Relaxed structures from a DFT study of interstitial Zn in Si3N4 (P63/m)

They can include metastable forms and reference structures, such as a clean host or a free molecule. Learned potentials proposed many of the starting structures, and made any amorphous part.

A periodic cell (N48Si36Zn, charge -1, atomic moments summing to 0.4 μB), relaxed in r2SCAN:
85
Lattice="3.8028 -6.5866 5.8122 -7.6055 0 5.8122 -3.8028 -6.5866 -5.8122" pbc="T T T"
N -2.809 -8.732 -2.165
N -6.19 -6.358 -2.171
N -2.449 -4.604 -2.169
N -1.047 -10.965 -0.737
Si -3.613 -9.234 -0.717
N -5.196 -8.53 -0.725
N -1.456 -6.769 -0.716
N -8.997 -6.745 -0.708
Si -6.23 -5.411 -0.72
Si -1.611 -5.05 -0.713
N -4.826 -4.394 -0.717
N -1.392 -1.986 -0.722
Si -0.235 -10.483 0.725
N -0.03 -8.768 0.73
N -7.609 -8.724 0.715
N -2.803 -8.736 0.734
Si -6.018 -8.071 0.727
Si -9.005 -7.706 0.728
Si -1.401 -7.714 0.735
N -6.185 -6.353 0.73
N -2.429 -4.591 0.743
Si -4.014 -3.893 0.735
N -3.805 -2.177 0.718
Si -2.207 -1.507 0.735
Si -2.432 -12.004 2.188
Si -5.389 -11.599 2.183
N -1.031 -10.982 2.182
N -3.795 -10.941 2.186
Si -3.602 -9.227 2.191
N -5.183 -8.516 2.184
N -9.053 -6.773 2.19
N -1.449 -6.773 2.188
Si -6.219 -5.411 2.18
Si -9.225 -5.05 2.182
Si -1.571 -5.039 2.194
N -7.625 -4.408 2.166
N -4.822 -4.39 2.182
N 0.036 -4.409 2.187
Si -7.411 -2.703 2.189
Si 0.223 -2.693 2.186
N -1.381 -1.974 2.19
N -6.185 -11.043 3.637
Si -0.23 -10.488 3.636
Si -7.831 -10.417 3.637
N -0.04 -8.776 3.646
N -2.8 -8.736 3.647
Si -6.013 -8.071 3.646
Si -9.019 -7.71 3.645
Si -1.399 -7.709 3.643
N -6.184 -6.349 3.628
N -2.438 -4.572 3.638
Si -4.038 -3.865 3.644
N -6.522 -2.341 3.636
N -3.846 -2.146 3.637
Si -2.24 -1.504 3.632
Si -5.273 -1.096 3.635
N -7.612 -8.709 3.668
Si 1.549 -8.11 3.657
N 1.243 -6.391 3.686
Si -5.401 -11.611 5.087
N -3.802 -10.949 5.1
Si -3.598 -9.232 5.103
N -5.18 -8.529 5.101
N -1.455 -6.763 5.097
Si -6.242 -5.417 5.09
Si 1.344 -5.415 5.099
Si -1.621 -5.034 5.098
N -7.628 -4.387 5.094
N -4.829 -4.395 5.106
N -0.027 -4.362 5.117
Si -7.402 -2.682 5.09
N -6.254 -11.183 6.537
Si -6.041 -8.099 6.546
Si -1.375 -7.714 6.544
N -6.28 -6.389 6.504
Si -4.036 -3.844 6.55
N -6.608 -2.141 6.533
N -2.786 -8.747 6.565
N 1.425 -6.363 6.551
N -2.444 -4.556 6.556
N -5.25 -8.652 8.007
N -1.298 -6.74 7.97
Si -6.116 -5.472 7.994
N -4.927 -4.146 7.999
Zn -3.861 -6.554 8.691

A periodic cell (N48Si36Zn, charge -1, atomic moments summing to 0.3 μB), relaxed in r2SCAN:
85
Lattice="3.8028 -6.5866 5.8122 -7.6055 0 5.8122 -3.8028 -6.5866 -5.8122" pbc="T T T"
N -2.771 -8.766 -2.167
N -6.188 -6.384 -2.169
N -2.421 -4.615 -2.164
N -1.001 -11.009 -0.727
Si -3.57 -9.272 -0.713
N -5.149 -8.553 -0.719
N -9.018 -6.794 -0.726
N -1.407 -6.786 -0.711
Si -6.239 -5.431 -0.719
Si -1.578 -5.056 -0.711
N -4.821 -4.422 -0.713
N -1.358 -1.964 -0.726
Si -0.203 -10.501 0.729
N -2.701 -8.875 0.739
N -7.573 -8.775 0.722
N 0.022 -8.789 0.719
Si -5.964 -8.078 0.739
Si -8.956 -7.739 0.732
Si -1.363 -7.747 0.731
N -6.364 -6.37 0.729
N -2.367 -4.518 0.74
Si -4.008 -3.913 0.732
N -3.793 -2.19 0.718
Si -2.198 -1.525 0.728
Zn -3.81 -6.603 2.041
Si -2.402 -12.033 2.186
Si -5.389 -11.657 2.181
N -3.79 -11.01 2.185
N -0.996 -11.019 2.185
Si -3.572 -9.298 2.19
N -5.236 -8.719 2.2
N -9.029 -6.794 2.189
N -1.227 -6.784 2.176
Si -6.247 -5.42 2.181
Si 1.396 -5.433 2.178
Si -9.199 -5.069 2.191
Si -1.565 -5.055 2.192
N -7.621 -4.374 2.193
N 0.029 -4.38 2.186
N -4.905 -4.273 2.185
Si -7.384 -2.667 2.182
Si 0.229 -2.665 2.186
N -1.351 -1.946 2.183
N -6.233 -11.224 3.636
Si -7.807 -10.501 3.632
Si -0.209 -10.504 3.646
N -2.712 -8.855 3.637
N -7.609 -8.784 3.647
N 0.016 -8.789 3.643
Si -6.011 -8.118 3.635
Si 1.604 -8.107 3.634
Si -8.981 -7.735 3.646
Si -1.368 -7.741 3.628
N -6.277 -6.389 3.631
N 1.44 -6.38 3.635
N -2.366 -4.513 3.64
Si -4.002 -3.905 3.631
N -6.584 -2.161 3.638
N -3.787 -2.186 3.643
Si -2.19 -1.524 3.645
Si -5.174 -1.154 3.635
Si -5.393 -11.66 5.091
N -3.81 -10.97 5.082
Si -3.58 -9.261 5.08
N -5.167 -8.558 5.084
N -1.396 -6.789 5.079
Si -6.211 -5.433 5.078
Si 1.399 -5.437 5.089
Si -1.58 -5.061 5.082
N -7.588 -4.386 5.092
N -4.812 -4.403 5.082
N 0.017 -4.402 5.092
Si -7.38 -2.669 5.092
N -6.225 -11.21 6.544
N -2.785 -8.747 6.534
Si -5.998 -8.102 6.536
Si -1.373 -7.739 6.533
N -6.165 -6.377 6.532
N 1.428 -6.387 6.54
N -2.422 -4.635 6.535
Si -3.995 -3.903 6.535
N -6.566 -2.172 6.543
N -5.167 -8.549 7.991
N -1.403 -6.798 7.99
N -4.806 -4.407 7.986

A periodic cell (N48Si36Zn, charge -2), relaxed in r2SCAN:
85
Lattice="3.8028 -6.5866 5.8122 -7.6055 0 5.8122 -3.8028 -6.5866 -5.8122" pbc="T T T"
N -2.794 -8.673 -2.134
Si -1.364 -7.721 -2.058
N -6.18 -6.372 -2.149
N -2.406 -4.654 -2.137
N -1.01 -10.984 -0.702
Si -3.597 -9.306 -0.731
N -5.18 -8.57 -0.719
N -8.981 -6.798 -0.729
Si -6.214 -5.439 -0.697
Si -1.559 -5.099 -0.669
N -4.795 -4.438 -0.692
N -1.353 -1.99 -0.701
N -1.411 -6.813 -0.58
Si -0.199 -10.482 0.746
N -2.788 -8.908 0.703
N -7.601 -8.807 0.736
N 0.043 -8.794 0.747
Si -6.012 -8.153 0.738
Si -8.943 -7.725 0.749
N -2.376 -4.511 0.75
Si -3.992 -3.872 0.734
N -3.802 -2.165 0.72
Si -2.207 -1.505 0.726
N -6.191 -6.408 0.754
Si -1.38 -7.77 1.057
Si -2.402 -12.033 2.195
N -3.818 -11.056 2.191
N -0.998 -11.02 2.204
Si -3.555 -9.352 2.19
N -5.196 -8.65 2.193
N -8.971 -6.802 2.233
Zn -3.557 -6.654 2.177
N -0.588 -6.411 2.203
Si 1.146 -5.523 2.188
Si -6.22 -5.432 2.196
Si -9.189 -5.083 2.213
Si -1.46 -4.919 2.193
N -7.598 -4.398 2.207
N -4.847 -4.337 2.187
N 0.068 -4.156 2.178
Si -7.385 -2.679 2.192
Si 0.254 -2.505 2.194
N -1.362 -1.879 2.191
Si -1.381 -7.785 3.334
N -6.246 -11.233 3.635
Si -7.854 -10.529 3.617
N -6.171 -6.407 3.631
N -2.391 -4.522 3.629
Si -3.994 -3.866 3.637
N -6.579 -2.18 3.648
N -3.792 -2.162 3.625
Si -2.201 -1.5 3.648
Si -5.189 -1.151 3.619
Si -0.185 -10.5 3.657
N -2.784 -8.92 3.677
N -7.614 -8.799 3.656
N 0.048 -8.807 3.66
Si -6.022 -8.156 3.651
Si 1.613 -8.109 3.653
N 1.558 -6.392 3.684
N -1.479 -6.843 4.977
N -0.004 -4.443 5.043
Si -5.404 -11.671 5.095
N -3.81 -11.023 5.144
Si -3.6 -9.31 5.104
N -5.178 -8.604 5.091
Si -6.177 -5.446 5.091
Si 1.415 -5.44 5.087
Si -1.596 -5.125 5.055
N -7.566 -4.403 5.109
N -4.805 -4.385 5.065
Si -7.375 -2.675 5.111
N -2.786 -8.795 6.543
Si -5.998 -8.108 6.546
Si -1.412 -7.744 6.454
N -6.048 -6.388 6.499
N 1.425 -6.374 6.547
N -2.435 -4.649 6.523
N -6.578 -2.072 6.53
N -6.231 -11.245 6.562
Si -4.038 -3.953 6.571
N -5.16 -8.578 8.004
N -1.443 -6.824 7.956
Si -1.612 -5.104 7.982
N -4.87 -4.438 7.997

A periodic cell (N48Si36Zn, charge -3, atomic moments summing to 0.4 μB), relaxed in r2SCAN:
85
Lattice="3.8028 -6.5866 5.8122 -7.6055 0 5.8122 -3.8028 -6.5866 -5.8122" pbc="T T T"
N -2.754 -8.824 -2.161
N -7.021 -6.761 -2.185
N -2.441 -4.517 -2.164
Zn -4.155 -6.478 -2.097
Si -6.13 -5.43 -0.993
N -1.003 -10.939 -0.71
Si -3.615 -9.266 -0.707
N -5.255 -8.702 -0.709
N -9.159 -6.769 -0.655
N -1.385 -6.748 -0.727
Si -1.618 -5.013 -0.712
N -4.852 -4.129 -0.653
N -1.368 -1.928 -0.685
Si -0.197 -10.412 0.731
N -7.645 -8.761 0.741
N -2.805 -8.709 0.719
N 0.027 -8.702 0.676
Si -6.041 -8.073 0.711
Si -1.383 -7.713 0.722
N -6.213 -6.366 0.663
N -2.442 -4.591 0.748
Si -9.029 -7.712 0.751
Si -4.016 -3.824 0.773
N -3.795 -2.106 0.822
Si -2.2 -1.443 0.789
N -1.05 -10.715 2.142
Si -6.253 -5.443 2.109
Si -5.378 -11.632 2.197
N -3.8 -10.966 2.194
Si -3.589 -9.272 2.186
N -5.183 -8.531 2.176
N -9.024 -6.755 2.21
N -1.419 -6.778 2.175
Si 1.396 -5.414 2.223
Si -1.601 -5.061 2.19
Si -9.209 -5.013 2.195
N -4.822 -4.478 2.173
N -7.611 -4.362 2.203
N -0.004 -4.406 2.213
Si 0.186 -2.693 2.204
Si -7.355 -2.632 2.234
N -1.433 -2.101 2.204
Si -2.318 -12.012 2.497
Si -7.806 -10.477 3.646
Si -0.276 -10.371 3.649
N -7.606 -8.757 3.63
N -2.799 -8.713 3.64
N 0.023 -8.665 3.65
Si -6.005 -8.085 3.634
Si -8.993 -7.724 3.645
Si -1.397 -7.701 3.648
N -6.225 -6.363 3.627
Si -2.334 -1.648 3.649
N -6.223 -11.157 3.654
Si 1.617 -8.047 3.671
N 1.457 -6.326 3.69
N -2.442 -4.699 3.652
Si -4.058 -4.066 3.654
N -3.866 -2.421 3.675
N -6.536 -2.14 3.663
Si -4.918 -1.038 3.655
Si -5.379 -11.635 5.112
N -3.802 -10.977 5.097
Si -3.574 -9.287 5.099
N -5.155 -8.514 5.096
N -1.426 -6.775 5.111
Si -6.273 -5.434 5.1
Si -1.586 -5.054 5.118
N -4.828 -4.504 5.133
N -7.622 -4.356 5.109
N 0.01 -4.395 5.115
Si -7.371 -2.622 5.084
Si 1.421 -5.404 5.188
Si -4.019 -3.899 6.546
N -6.227 -11.135 6.559
N -2.793 -8.755 6.555
Si -5.986 -8.068 6.555
Si -1.417 -7.71 6.573
N -6.215 -6.355 6.577
N 1.486 -6.321 6.635
N -2.433 -4.582 6.553
N -6.6 -2.188 6.588
N -5.158 -8.508 8.02
N -1.567 -6.763 7.977
N -4.814 -4.393 8.007

A periodic cell (N48Si36Zn), relaxed in r2SCAN:
85
Lattice="3.8028 -6.5866 5.8122 -7.6055 0 5.8122 -3.8028 -6.5866 -5.8122" pbc="T T T"
N -2.77 -8.759 -2.161
N -6.163 -6.379 -2.162
N -2.407 -4.63 -2.161
N -0.997 -11.006 -0.712
Si -3.565 -9.268 -0.708
N -5.149 -8.554 -0.702
N -8.997 -6.791 -0.712
N -1.395 -6.792 -0.702
Si -6.208 -5.437 -0.708
Si -1.569 -5.063 -0.708
N -4.797 -4.423 -0.702
N -1.346 -1.971 -0.712
Si -0.187 -10.51 0.739
N -7.605 -8.797 0.73
N -2.725 -8.801 0.744
N 0.044 -8.798 0.729
Si -6.018 -8.135 0.739
Si -1.323 -7.754 0.74
Si -8.973 -7.742 0.739
N -6.225 -6.397 0.744
N -2.392 -4.569 0.744
Si -4 -3.879 0.739
N -3.78 -2.173 0.73
Si -2.182 -1.517 0.739
Si -2.393 -12.026 2.194
Si -5.38 -11.646 2.191
N -3.778 -10.996 2.193
N -0.99 -11.008 2.195
Si -3.569 -9.285 2.192
N -5.232 -8.703 2.191
N -9.003 -6.797 2.195
N -1.221 -6.791 2.191
Zn -3.78 -6.59 2.176
Si -6.22 -5.426 2.192
Si 1.397 -5.445 2.191
Si -9.182 -5.072 2.194
Si -1.554 -5.06 2.192
N -7.597 -4.389 2.192
N 0.032 -4.384 2.193
N -4.885 -4.275 2.191
Si -7.361 -2.676 2.19
Si 0.234 -2.67 2.194
N -1.349 -1.964 2.195
Si -7.802 -10.511 3.644
N -2.727 -8.795 3.638
Si -6.018 -8.137 3.644
Si 1.627 -8.111 3.644
Si -1.32 -7.753 3.643
N -6.219 -6.398 3.639
N 1.441 -6.388 3.65
N -2.397 -4.572 3.639
Si -4.002 -3.877 3.644
N -6.565 -2.168 3.649
Si -5.166 -1.145 3.644
N -6.216 -11.211 3.65
Si -0.187 -10.515 3.651
N -7.608 -8.792 3.653
N 0.042 -8.804 3.653
Si -8.977 -7.739 3.65
N -3.775 -2.172 3.653
Si -2.178 -1.514 3.651
Si -5.374 -11.655 5.099
N -3.781 -10.977 5.098
Si -3.563 -9.262 5.091
N -5.149 -8.559 5.084
N -1.389 -6.79 5.084
Si -6.204 -5.44 5.092
Si 1.404 -5.437 5.099
Si -1.573 -5.065 5.091
N -7.581 -4.394 5.098
N -4.801 -4.418 5.085
N 0.021 -4.396 5.099
Si -7.37 -2.676 5.098
N -2.766 -8.75 6.542
Si -5.975 -8.11 6.547
Si -1.365 -7.728 6.548
N -6.159 -6.387 6.542
N -2.416 -4.632 6.542
Si -4.001 -3.929 6.548
N -6.209 -11.211 6.552
N 1.437 -6.382 6.553
N -6.569 -2.175 6.552
N -5.144 -8.557 8.002
N -1.395 -6.786 8.002
N -4.804 -4.425 8.003

A periodic cell (N48Si36Zn, charge -4), relaxed in r2SCAN:
85
Lattice="3.8028 -6.5866 5.8122 -7.6055 0 5.8122 -3.8028 -6.5866 -5.8122" pbc="T T T"
N -2.759 -8.691 -2.157
N -2.425 -4.601 -2.152
N -6.189 -6.383 -2.141
Si -3.569 -9.353 -0.758
N -0.994 -11 -0.724
N -5.133 -8.557 -0.718
N -9 -6.804 -0.731
N -1.364 -6.771 -0.683
Si -6.222 -5.446 -0.688
Si -1.559 -5.073 -0.694
N -4.793 -4.462 -0.681
N -1.371 -1.978 -0.716
N -2.698 -9.126 0.647
Si -0.25 -10.432 0.742
N -7.558 -8.792 0.738
N -0.033 -8.743 0.749
Si -5.943 -8.13 0.748
Si -8.922 -7.726 0.739
N -2.322 -4.41 0.721
Si -3.976 -3.911 0.74
N -3.812 -2.186 0.742
Si -2.217 -1.524 0.726
N -6.225 -6.406 0.762
Si -1.571 -7.684 0.998
Si -2.401 -12.047 2.195
Si -5.4 -11.692 2.177
N -3.812 -11.074 2.195
N -0.998 -11.04 2.204
Si -3.448 -9.361 2.195
N -5.095 -8.604 2.197
N -8.985 -6.789 2.199
Zn -3.389 -6.702 2.188
N -0.595 -6.401 2.207
Si 1.082 -5.554 2.184
Si -6.215 -5.429 2.199
Si -9.213 -5.065 2.205
Si -1.492 -4.947 2.191
N -7.607 -4.397 2.221
N -4.848 -4.332 2.196
N 0.052 -4.16 2.163
Si -7.415 -2.677 2.205
Si 0.261 -2.52 2.185
N -1.348 -1.861 2.19
Si -1.588 -7.704 3.391
N -6.239 -11.232 3.635
Si -7.845 -10.521 3.603
N -7.571 -8.791 3.625
N -0.034 -8.759 3.65
Si -5.965 -8.133 3.645
Si 1.549 -8.113 3.643
N -6.188 -6.396 3.632
Si -3.977 -3.89 3.642
N -6.598 -2.169 3.65
N -3.796 -2.167 3.639
Si -5.194 -1.16 3.628
Si -0.23 -10.453 3.659
N -2.705 -9.137 3.749
Si -8.935 -7.708 3.714
N 1.569 -6.396 3.672
N -2.339 -4.415 3.658
Si -2.193 -1.519 3.657
N -0.002 -4.479 5.002
Si -5.43 -11.678 5.109
Si -3.604 -9.352 5.135
N -5.176 -8.612 5.105
N -1.464 -6.825 5.073
Si 1.424 -5.452 5.078
Si -6.179 -5.44 5.09
Si -1.594 -5.125 5.061
N -7.558 -4.386 5.097
N -4.8 -4.378 5.075
Si -7.391 -2.666 5.109
N -3.839 -11.058 5.198
Si -6.053 -8.109 6.543
Si -1.412 -7.753 6.491
N -6.049 -6.386 6.494
N 1.437 -6.386 6.543
N -2.419 -4.627 6.54
N -6.568 -2.075 6.52
N -6.263 -11.216 6.558
N -2.8 -8.802 6.571
Si -4.023 -3.941 6.576
N -5.2 -8.591 8
N -1.452 -6.829 7.984
N -4.865 -4.422 7.989

A periodic cell (N48Si36Zn, charge -4, atomic moments summing to 0.9 μB), relaxed in r2SCAN:
85
Lattice="3.8028 -6.5866 5.8122 -7.6055 0 5.8122 -3.8028 -6.5866 -5.8122" pbc="T T T"
N -2.404 -4.624 -2.16
N -2.788 -8.705 -2.149
Si -1.367 -7.718 -2.079
N -6.186 -6.37 -2.149
N -1.003 -10.978 -0.699
Si -3.588 -9.324 -0.734
N -5.161 -8.556 -0.713
N -9.017 -6.803 -0.726
Si -6.228 -5.441 -0.694
Si -1.561 -5.076 -0.69
N -4.802 -4.444 -0.691
N -1.355 -1.977 -0.707
N -1.403 -6.787 -0.639
Si -0.214 -10.449 0.75
N -2.761 -8.977 0.688
N -7.598 -8.803 0.726
N 0.009 -8.765 0.74
Si -5.994 -8.148 0.748
Si -8.951 -7.734 0.747
N -6.263 -6.421 0.733
N -2.334 -4.411 0.699
Si -3.969 -3.878 0.727
N -3.809 -2.158 0.728
Si -2.208 -1.515 0.73
Si -1.455 -7.697 1.052
Si -2.404 -12.025 2.197
Si -5.411 -11.676 2.178
N -3.817 -11.05 2.197
N -0.994 -11.023 2.205
Si -3.542 -9.32 2.194
N -5.231 -8.727 2.198
N -8.999 -6.802 2.214
Zn -3.429 -6.611 2.155
N -0.446 -6.474 2.211
Si -6.132 -5.475 2.192
Si 1.135 -5.545 2.19
Si -9.171 -5.076 2.204
Si -1.529 -5.09 2.188
N -7.559 -4.425 2.205
N -4.834 -4.29 2.189
N 0.016 -4.209 2.171
Si -7.39 -2.701 2.196
Si 0.234 -2.566 2.193
N -1.354 -1.867 2.194
Si -1.458 -7.72 3.338
N -6.257 -11.241 3.643
Si -7.859 -10.522 3.615
N -7.616 -8.798 3.649
Si -6.014 -8.157 3.646
Si 1.586 -8.104 3.648
N -6.218 -6.419 3.647
Si -3.967 -3.863 3.645
N -6.589 -2.177 3.648
N -3.796 -2.145 3.637
Si -5.2 -1.15 3.623
Si -0.197 -10.476 3.658
N -2.761 -8.991 3.703
N 0.013 -8.785 3.668
N 1.615 -6.386 3.699
N -2.349 -4.426 3.672
Si -2.196 -1.505 3.654
N -1.465 -6.822 5.025
N 0.005 -4.458 5.047
Si -5.421 -11.673 5.103
Si -3.607 -9.319 5.111
N -5.19 -8.619 5.095
Si -6.175 -5.447 5.083
Si 1.428 -5.442 5.095
Si -1.596 -5.111 5.062
N -7.559 -4.399 5.09
N -4.809 -4.372 5.063
Si -7.385 -2.679 5.11
N -3.83 -11.032 5.157
Si -6.023 -8.102 6.548
Si -1.415 -7.737 6.47
N -5.998 -6.381 6.487
N -2.439 -4.648 6.536
N -6.58 -2.101 6.534
N -6.237 -11.223 6.565
N -2.797 -8.791 6.553
N 1.435 -6.376 6.555
Si -4.038 -3.948 6.57
N -5.174 -8.596 8.004
N -1.453 -6.816 7.972
N -4.876 -4.424 7.995

A periodic cell (N48Si36Zn, charge +1, atomic moments summing to 0.7 μB), relaxed in r2SCAN:
85
Lattice="3.8028 -6.5866 5.8122 -7.6055 0 5.8122 -3.8028 -6.5866 -5.8122" pbc="T T T"
N -2.789 -8.745 -2.17
N -6.221 -6.361 -2.169
N -2.44 -4.581 -2.17
N -1.033 -10.978 -0.722
Si -3.604 -9.236 -0.717
N -5.188 -8.536 -0.717
N -9.033 -6.765 -0.722
N -1.422 -6.763 -0.717
Si -6.239 -5.41 -0.717
Si -1.608 -5.041 -0.717
N -4.841 -4.387 -0.717
N -1.385 -1.943 -0.722
Si -0.226 -10.478 0.737
N -7.621 -8.753 0.735
N -0.017 -8.761 0.736
N -2.793 -8.737 0.733
Si -6.025 -8.083 0.733
Si -9.003 -7.715 0.737
Si -1.396 -7.714 0.733
N -6.21 -6.362 0.733
N -2.447 -4.589 0.733
Si -4.03 -3.89 0.733
N -3.812 -2.172 0.736
Si -2.222 -1.494 0.737
Si -2.425 -12 2.19
Si -5.376 -11.593 2.178
N -1.026 -10.984 2.187
N -3.795 -10.944 2.187
Si -3.599 -9.225 2.185
N -5.193 -8.544 2.186
N -9.042 -6.77 2.187
N -1.413 -6.764 2.186
Si -6.232 -5.42 2.185
Si 1.319 -5.396 2.178
Si -9.223 -5.051 2.19
Si -1.62 -5.043 2.185
N -7.623 -4.392 2.187
N -4.846 -4.378 2.186
N -0.034 -4.353 2.188
Si -7.394 -2.699 2.177
Si 0.196 -2.638 2.19
N -1.383 -1.934 2.187
N -6.249 -11.166 3.635
Si -0.231 -10.485 3.643
N -0.035 -8.766 3.641
N -7.616 -8.736 3.641
N -2.805 -8.727 3.641
Si -6.018 -8.075 3.638
Si -9.007 -7.707 3.643
Si -1.406 -7.712 3.638
N -6.198 -6.356 3.642
N 1.387 -6.366 3.635
N -2.449 -4.604 3.642
Si -4.027 -3.899 3.639
N -6.59 -2.152 3.634
N -3.799 -2.185 3.641
Si -2.212 -1.496 3.643
Si -7.844 -10.43 3.652
Si 1.545 -8.116 3.652
Si -5.152 -1.141 3.653
Si -5.402 -11.623 5.1
N -3.815 -10.95 5.093
Si -3.606 -9.234 5.091
N -5.193 -8.535 5.095
N -1.42 -6.767 5.095
Si -6.236 -5.409 5.092
Si 1.358 -5.405 5.101
Si -1.609 -5.044 5.091
N -7.618 -4.37 5.092
N -4.839 -4.383 5.095
N -0.018 -4.367 5.093
Si -7.407 -2.659 5.101
N -6.244 -11.175 6.545
Si -6.037 -8.09 6.538
Si -1.384 -7.721 6.539
N 1.391 -6.358 6.545
Si -4.031 -3.876 6.539
N -6.598 -2.154 6.545
N -2.797 -8.734 6.551
N -6.207 -6.36 6.551
N -2.447 -4.594 6.551
N -5.188 -8.546 8.005
N -1.412 -6.759 8.005
N -4.852 -4.378 8.005
Zn -3.817 -6.57 8.65

A periodic cell (N96Si72Zn, charge +2), relaxed in r2SCAN:
169
Lattice="0 13.1731 0 11.4083 6.5866 0 -3.8028 6.5866 -11.6244" pbc="T T T"
N -2.423 8.556 -10.892
N 1.019 10.999 -10.905
N 3.807 10.976 -10.905
Si -2.212 11.652 -10.904
Si 5.394 11.657 -10.885
Si 2.424 12.016 -10.905
N -2.39 13.376 -10.905
N 5.211 13.381 -10.892
N 1.373 15.141 -10.905
Si -0.209 15.849 -10.904
Si 7.4 15.846 -10.884
N -2.785 17.579 -10.892
N -0.001 17.566 -10.906
N 4.82 17.579 -10.901
N 7.604 17.561 -10.905
Si 1.592 18.243 -10.899
Si -1.384 18.601 -10.885
Si 6.221 18.601 -10.899
N 1.408 19.968 -10.901
N 5.183 21.729 -10.9
Si 3.597 22.431 -10.899
Si 0.209 10.498 -9.456
N -1.377 11.2 -9.452
N 2.397 12.965 -9.452
Si -2.419 14.328 -9.456
Si 2.212 14.69 -9.456
N -1.018 15.351 -9.452
N -1.411 6.379 -9.438
Si -1.588 8.104 -9.437
N 0.002 8.782 -9.444
N 2.786 8.764 -9.448
N 6.231 11.204 -9.438
Si 5.184 14.331 -9.437
N 6.59 15.347 -9.438
N 3.802 15.368 -9.444
Si 4.011 17.086 -9.446
N 2.425 17.788 -9.448
N 6.199 19.55 -9.448
Si 1.385 20.916 -9.446
Si 6.015 21.275 -9.446
N 7.607 21.952 -9.444
Si 7.814 23.668 -9.437
Si -1.385 5.43 -7.987
N -2.422 8.558 -7.985
Si 3.595 9.261 -7.997
N 1.016 11 -7.998
N 3.806 10.979 -7.987
Si -2.215 11.653 -8.009
Si 5.397 11.656 -7.987
Si 2.424 12.013 -8.009
N -2.388 13.379 -7.998
N 5.208 13.381 -7.984
N 1.374 15.138 -7.998
Si 7.398 15.843 -7.987
Si -0.207 15.851 -8.009
N -0.002 17.564 -7.987
N 4.82 17.585 -7.992
N 7.607 17.56 -7.987
Si 1.591 18.24 -7.997
Si 6.225 18.602 -7.997
N 1.413 19.965 -7.992
N 5.177 21.726 -7.992
N 8.625 24.164 -7.985
Si 0.206 10.488 -6.563
Si 2.222 14.692 -6.562
Si 8.982 20.922 -6.562
N -1.413 6.379 -6.53
Si 1.388 7.738 -6.543
Si -1.587 8.104 -6.538
N 0.006 8.781 -6.531
N 2.78 8.774 -6.54
Si 7.814 10.494 -6.539
N -1.371 11.208 -6.546
N 6.233 11.206 -6.53
N 2.387 12.966 -6.546
Si 5.183 14.331 -6.538
N -1.014 15.343 -6.546
N 6.59 15.344 -6.53
N 3.801 15.372 -6.531
Si 4.013 17.091 -6.544
N 2.42 17.777 -6.54
N 6.211 19.552 -6.54
Si 6.009 21.274 -6.543
N 7.603 21.949 -6.531
N -0.004 4.387 -5.069
Si 1.598 5.064 -5.09
Si -1.389 5.432 -5.084
N 1.415 6.783 -5.09
N 5.169 8.556 -5.09
Si 3.589 9.256 -5.09
N 0.997 11.029 -5.086
N 3.803 10.983 -5.069
N 8.636 10.974 -5.081
Si 5.4 11.659 -5.084
Si 2.437 12.005 -5.121
N 5.188 13.38 -5.081
N 1.358 15.107 -5.085
N 8.995 15.163 -5.081
Si 7.399 15.839 -5.084
Si -0.207 15.867 -5.121
N 4.827 17.591 -5.09
N 7.612 17.561 -5.069
Si 9.18 18.232 -5.121
Si 6.224 18.609 -5.09
N 9.057 19.968 -5.085
Zn -0.002 13.175 -3.846
N 2.424 4.59 -3.638
N 6.222 6.389 -3.638
Si 1.39 7.719 -3.637
Si 5.991 8.109 -3.637
N -0.008 8.753 -3.637
N 2.765 8.778 -3.637
N 7.585 8.803 -3.638
Si 0.253 10.424 -3.626
Si 7.806 10.521 -3.631
N 6.232 11.218 -3.631
N 2.194 12.982 -3.638
N 9.985 12.959 -3.631
Si 5.21 14.324 -3.631
Si 9.802 14.671 -3.631
Si 2.255 14.765 -3.626
N -0.932 15.169 -3.637
N 6.602 15.339 -3.631
N 3.832 15.375 -3.638
Si 4.029 17.102 -3.637
N 10.147 17.953 -3.637
Si 8.903 20.915 -3.626
N -0.008 4.377 -2.201
Si 1.593 5.058 -2.184
Si 6.231 5.435 -2.184
N 1.412 6.78 -2.185
N 5.168 8.56 -2.185
Si 3.586 9.264 -2.183
N 1.014 10.991 -2.176
N 3.797 10.991 -2.201
N 8.632 10.975 -2.182
Si 5.396 11.661 -2.179
Si 10.02 12.013 -2.179
N 5.19 13.382 -2.182
N 1.382 15.14 -2.177
N 8.996 15.16 -2.182
Si 7.403 15.842 -2.178
N 4.831 17.59 -2.185
N 7.622 17.562 -2.201
N 9.015 19.971 -2.177
Si -0.198 2.677 -2.147
Si 2.418 12.005 -2.148
Si 9.19 18.248 -2.147
Si 4.015 3.918 -0.731
N 2.423 4.606 -0.735
N 6.207 6.379 -0.735
Si 1.388 7.736 -0.731
Si 8.978 7.749 -0.707
Si 6.008 8.103 -0.731
N 10.396 8.748 -0.722
N 0.004 8.775 -0.733
N 2.78 8.77 -0.735
N 7.6 8.78 -0.733
Si 0.209 10.484 -0.707
Si 7.811 10.496 -0.723
N 6.23 11.208 -0.733
N 2.38 12.968 -0.723
N 9.995 12.962 -0.733
Si 5.187 14.333 -0.723
Si 2.224 14.696 -0.707
Si 9.821 14.687 -0.723
N 6.593 15.346 -0.733
N 3.807 15.373 -0.733
N 10.042 17.8 -0.722
